Relaxed structures: In2GaN3

In In2GaN3, one Ga atom in 6 (site 1 of 2) was replaced by Cd, Hg or Pb. All runs used one cell of 36 atoms, in which the atoms and the lattice relaxed.

In2GaN3 (P3m1), relaxed in LDA (VASP):
{"group": "P3m1", "cell": {"a": 3.386, "c": 16.62}, "sites": [["Ga", "1a", 0, 0, 0.1689], ["Ga", "1a", 0, 0, 0.4938], ["In", "1a", 0, 0, 0.8326], ["In", "1b", "1/3", "2/3", 0.0077], ["In", "1b", "1/3", "2/3", 0.3324], ["In", "1b", "1/3", "2/3", 0.6573], ["N", "1a", 0, 0, 0.054], ["N", "1a", 0, 0, 0.3789], ["N", "1a", 0, 0, 0.7045], ["N", "1b", "1/3", "2/3", 0.2027], ["N", "1b", "1/3", "2/3", 0.5275], ["N", "1b", "1/3", "2/3", 0.8796]]}

Cd substituting for Ga (site 1 of 2) in In2GaN3 (P3m1), 1 in 6, spin-polarized, relaxed in LDA (VASP):
{"group": "P31m", "cell": {"a": 5.906, "c": 16.639}, "sites": [["Cd", "1a", 0, 0, 0.5015], ["Ga", "1a", 0, 0, 0.8301], ["Ga", "2b", "1/3", "2/3", 0.5052], ["Ga", "2b", "1/3", "2/3", 0.8324], ["In", "1a", 0, 0, 0.169], ["In", "2b", "1/3", "2/3", 0.1653], ["In", "3c", 0, 0.6612, 0.3419], ["In", "3c", 0, 0.6628, 0.6688], ["In", "3c", 0, 0.6683, 0.9919], ["N", "1a", 0, 0, 0.2976], ["N", "1a", 0, 0, 0.6335], ["N", "1a", 0, 0, 0.9456], ["N", "2b", "1/3", "2/3", 0.2923], ["N", "2b", "1/3", "2/3", 0.6217], ["N", "2b", "1/3", "2/3", 0.9477], ["N", "3c", 0, 0.6268, 0.4689], ["N", "3c", 0, 0.6638, 0.7995], ["N", "3c", 0, 0.669, 0.1201]]}

Hg substituting for Ga (site 1 of 2) in In2GaN3 (P3m1), 1 in 6, spin-polarized, relaxed in LDA (VASP):
{"group": "P31m", "cell": {"a": 5.915, "c": 16.64}, "sites": [["Ga", "1a", 0, 0, 0.8302], ["Ga", "2b", "1/3", "2/3", 0.5057], ["Ga", "2b", "1/3", "2/3", 0.8326], ["Hg", "1a", 0, 0, 0.5004], ["In", "1a", 0, 0, 0.1683], ["In", "2b", "1/3", "2/3", 0.1651], ["In", "3c", 0, 0.6612, 0.6691], ["In", "3c", 0, 0.6619, 0.3412], ["In", "3c", 0, 0.6683, 0.9919], ["N", "1a", 0, 0, 0.2969], ["N", "1a", 0, 0, 0.6359], ["N", "1a", 0, 0, 0.9457], ["N", "2b", "1/3", "2/3", 0.2924], ["N", "2b", "1/3", "2/3", 0.6219], ["N", "2b", "1/3", "2/3", 0.9478], ["N", "3c", 0, 0.6209, 0.4684], ["N", "3c", 0, 0.6636, 0.7997], ["N", "3c", 0, 0.6687, 0.12]]}

Pb substituting for Ga (site 1 of 2) in In2GaN3 (P3m1), 1 in 6, relaxed in LDA (VASP):
{"group": "P31m", "cell": {"a": 5.93, "c": 16.696}, "sites": [["Ga", "1a", 0, 0, 0.8319], ["Ga", "2b", "1/3", "2/3", 0.5064], ["Ga", "2b", "1/3", "2/3", 0.834], ["In", "1a", 0, 0, 0.168], ["In", "2b", "1/3", "2/3", 0.1637], ["In", "3c", 0, 0.6595, 0.6712], ["In", "3c", 0, 0.6596, 0.3382], ["In", "3c", 0, 0.6684, 0.9923], ["N", "1a", 0, 0, 0.2981], ["N", "1a", 0, 0, 0.6328], ["N", "1a", 0, 0, 0.9464], ["N", "2b", "1/3", "2/3", 0.2914], ["N", "2b", "1/3", "2/3", 0.622], ["N", "2b", "1/3", "2/3", 0.9484], ["N", "3c", 0, 0.623, 0.4678], ["N", "3c", 0, 0.6645, 0.8001], ["N", "3c", 0, 0.6694, 0.1203], ["Pb", "1a", 0, 0, 0.5013]]}
